Relaxed structures: Hg2BiCl

In Hg2BiCl, every Bi atom was replaced by P or Sb. Each began in the structure of Hg2BiCl, and the atoms and the lattice relaxed within its symmetry.

Hg2SbCl (R3m), held on the lattice of Hg2BiCl, relaxed in PBE (GPAW):
{"group": "R3m", "cell": {"a": 4.969, "c": 21.467}, "sites": [["Cl", "3a", 0, 0, 0.8768], ["Hg", "3a", 0, 0, 0.0206], ["Hg", "3a", 0, 0, 0.49], ["Sb", "3a", 0, 0, 0.3626]]}
